Relaxed structures: Ca2In2O5

Biaxial strain was applied to Ca2In2O5 in the (001) plane. Positive strain is tensile. Indices refer to the conventional cell of the ordered crystal (Ima2). The atoms and the rest of the lattice relaxed, so that the only stress is the imposed one.

Ca2In2O5 (Ima2), -1% biaxial strain in the (001) plane, relaxed in PBE:
{"group": "Ima2", "cell": {"a": 15.076, "b": 5.873, "c": 5.864}, "sites": [["Ca", "8c", 0.1117, 0.5123, 0.9748], ["In", "4a", 0, 0, 0.0037], ["In", "4b", 0.25, 0.0428, 0.9565], ["O", "4b", 0.25, 0.1201, 0.5996], ["O", "8c", 0.0364, 0.2378, 0.7473], ["O", "8c", 0.1398, 0.6192, 0.58]]}

Ca2In2O5 (Ima2), -0.5% biaxial strain in the (001) plane, relaxed in PBE:
{"group": "Ima2", "cell": {"a": 15.153, "b": 5.903, "c": 5.844}, "sites": [["Ca", "8c", 0.1116, 0.5128, 0.9755], ["In", "4a", 0, 0, 0.0035], ["In", "4b", 0.25, 0.0435, 0.9581], ["O", "4b", 0.25, 0.1199, 0.5993], ["O", "8c", 0.0361, 0.2382, 0.7472], ["O", "8c", 0.1397, 0.6183, 0.5788]]}

Ca2In2O5 (Ima2), +0.5% biaxial strain in the (001) plane, relaxed in PBE:
{"group": "Ima2", "cell": {"a": 15.305, "b": 5.962, "c": 5.804}, "sites": [["Ca", "8c", 0.1116, 0.0138, 0.5232], ["In", "4a", 0, 0, 0.9968], ["In", "4b", 0.25, 0.5448, 0.5389], ["O", "4b", 0.25, 0.6195, 0.9015], ["O", "8c", 0.0355, 0.739, 0.7528], ["O", "8c", 0.1396, 0.1164, 0.9234]]}

Ca2In2O5 (Ima2), +1% biaxial strain in the (001) plane, relaxed in PBE:
{"group": "Ima2", "cell": {"a": 15.381, "b": 5.992, "c": 5.784}, "sites": [["Ca", "8c", 0.1115, 0.0144, 0.5226], ["In", "4a", 0, 0, 0.9969], ["In", "4b", 0.25, 0.5454, 0.5374], ["O", "4b", 0.25, 0.6194, 0.9019], ["O", "8c", 0.0351, 0.7393, 0.7528], ["O", "8c", 0.1396, 0.1154, 0.9245]]}

Ca2In2O5 (Ima2), +1% biaxial strain in the (001) plane, other dimensions held, relaxed in PBE:
{"group": "Ima2", "cell": {"a": 15.381, "b": 5.992, "c": 5.824}, "sites": [["Ca", "8c", 0.1115, 0.5143, 0.9766], ["In", "4a", 0, 0, 0.0032], ["In", "4b", 0.25, 0.0455, 0.9617], ["O", "4b", 0.25, 0.1198, 0.5992], ["O", "8c", 0.0349, 0.2397, 0.7481], ["O", "8c", 0.1396, 0.6153, 0.5753]]}
